Computed properties of AlAsO4 (P1)

This crystal was modelled from GaAsO4 (C2221) by replacing Ga by Al, then rearranging the Al and As atoms into a pattern of space group P1.

Method
VASP relaxed the cell in HSE06, with PBE PAW potentials (O, Al, As), a 520 eV cutoff, Gaussian smearing of 0.02 eV, 25% exact exchange screened at 0.2 1/Å, and energies, forces and stresses corrected to twice the k-points along each axis by r2SCAN's change. A copy was also relaxed with r2SCAN (VASP).

Computing times, on virtual CPUs of a shared Intel Xeon server
Method | k-points | One run
HSE06 (VASP) | 2×2×2 | 8.3 min on 16 CPUs
r2SCAN (VASP) | 3×3×3 | 4.5 min on 4 CPUs
SCAN (VASP) | 3×3×3 | 9.9 min on 2 CPUs
MGGAC (VASP) | 3×3×3 | 7.7 min on 2 CPUs
DD-r2SCANH (VASP) | 2×2×2 | 5 min on 16 CPUs
One run is the wall time to compute the 24-atom cell from scratch, at fixed geometry with those k-points, plus any analysis of its bands, orbitals and charges, which differs between methods. One run of DD-r2SCANH (VASP) leaves out the run for its permittivity. Semilocal runs correct the energies, forces and stresses of HSE06 (VASP) for a coarse k-mesh, and a single run's time leaves them out.

The HSE06 k-mesh is coarse, which can put its gap about 0.05 eV off.

Structure
The crystal is triclinic (P1). Its primitive cell in extended XYZ format, in Å:
24
Lattice="-5.1463 -5.1637 0.017 -5.1379 5.1554 0.0198 5.1682 0.0019 -7.2363" pbc="T T T"
O 0.567 -1.57 -3.34
O -4.357 -0.842 -3.016
O -0.54 0.922 -6.734
O -0.728 -3.704 -6.821
O -1.188 0.556 -3.959
O -6.291 0.74 -4.03
O -4.262 4.55 -0.663
O -3.64 -0.671 -0.283
O -3.67 1.84 -1.278
O -3.897 -3.128 -1.444
O -1.008 3.168 -4.991
O -1.657 -1.899 -4.934
O -3.166 1.371 -5.932
O 1.922 1.304 -5.747
O -7.059 -1.346 -2.269
O -1.859 -1.485 -2.166
Al -6.076 -1.019 -3.599
Al -9.326 0.934 0.013
Al -3.511 3.576 -1.815
Al -1.587 1.632 -5.4
As -0.968 -1.028 -3.588
As 1.033 0.975 -7.202
As -3.553 -1.56 -1.775
As -1.542 -3.569 -5.401

Properties
Property | Method and value
Band gap (eV) | HSE06 gives 3.54, r2SCAN gives 2.23
Formation energy (eV/atom) | HSE06 gives −1.942, r2SCAN gives −2.031
Volume per atom (Å³) | HSE06 gives 15.96, r2SCAN gives 14.83

In HSE06 the gap is direct in this ordered cell; the valence edge is mainly O p; the conduction edge is mainly O p, As s and O s. The hybrid DD-r2SCANH in the program VASP disagrees on the band gap, giving 5.82 eV.

Experiment
A sample of this composition has been made, with a cell that fits P3121 (“The crystal structure of AlAsO4 at high pressure”, 1991).

Stability
At 0 K, the machine-learned potential MACE-MPA-0 finds no imaginary vibration at the zone centre. In HSE06 another ordering, of space group C2221, lies 178 meV/atom lower.